Relaxed structures: CaMgO4

One point defect at a time was put into CaMgO4: Ca-on-Mg antisite; Ca vacancy. The perfect cell has 24 atoms. Its lattice was held, and the atoms relaxed.

A neutral Ca-on-Mg antisite in CaMgO4 (P21/c), 24-atom cell, relaxed in PBEsol (Quantum ESPRESSO):
24
Lattice="-5.1096 5.0201 -0.0466 5.1096 5.0201 0.0466 5.0626 0 -5.1235" pbc="T T T"
O 4.428 2.159 -4.674
O 4.674 7.245 -4.731
O 2.806 4.523 -4.637
O 7.933 4.669 -4.549
O 2.196 2.006 -3.078
O 5.649 4.721 -2.953
O 0.526 4.752 -2.977
O 2.225 7.011 -2.914
Mg 2.531 0 -2.562
Ca -0.024 2.51 -2.585
Mg 2.531 5.02 -2.562
Ca 5.086 2.51 -2.538
O 2.837 3.029 -2.21
O -0.586 5.319 -2.171
O 4.537 5.288 -2.147
O 2.867 8.034 -2.046
O -2.87 5.371 -0.575
O 2.256 5.517 -0.486
O 0.388 2.795 -0.392
O 0.635 7.881 -0.449
Ca 0 0 0
Mg -2.555 2.51 -0.023
Ca 2.555 2.51 0.023
Ca 0 5.02 0

A neutral Ca vacancy in CaMgO4 (P21/c), 24-atom cell, spin-polarized, relaxed in PBEsol (Quantum ESPRESSO):
23
Lattice="-5.1096 5.0201 -0.0466 5.1096 5.0201 0.0466 5.0626 0 -5.1235" pbc="T T T"
O 4.505 2.191 -5.074
O 4.44 7.172 -4.728
O 2.777 4.534 -4.643
O 7.881 4.537 -4.593
O 2.443 2.033 -3.055
O 2.421 7.038 -3.069
O 0.559 4.737 -3.011
O 5.663 5.163 -2.939
Mg 2.531 0 -2.562
Ca -0.024 2.51 -2.585
Mg 2.531 5.02 -2.562
O -0.6 4.877 -2.185
O 2.641 3.002 -2.055
O 4.504 5.303 -2.112
O 2.62 8.008 -2.069
O -2.818 5.504 -0.531
O 2.286 5.506 -0.481
O 0.622 2.868 -0.395
Ca 0 0 0
Mg -2.555 2.51 -0.023
Mg 2.555 2.51 0.023
Ca 0 5.02 0
O 0.558 7.849 -0.05
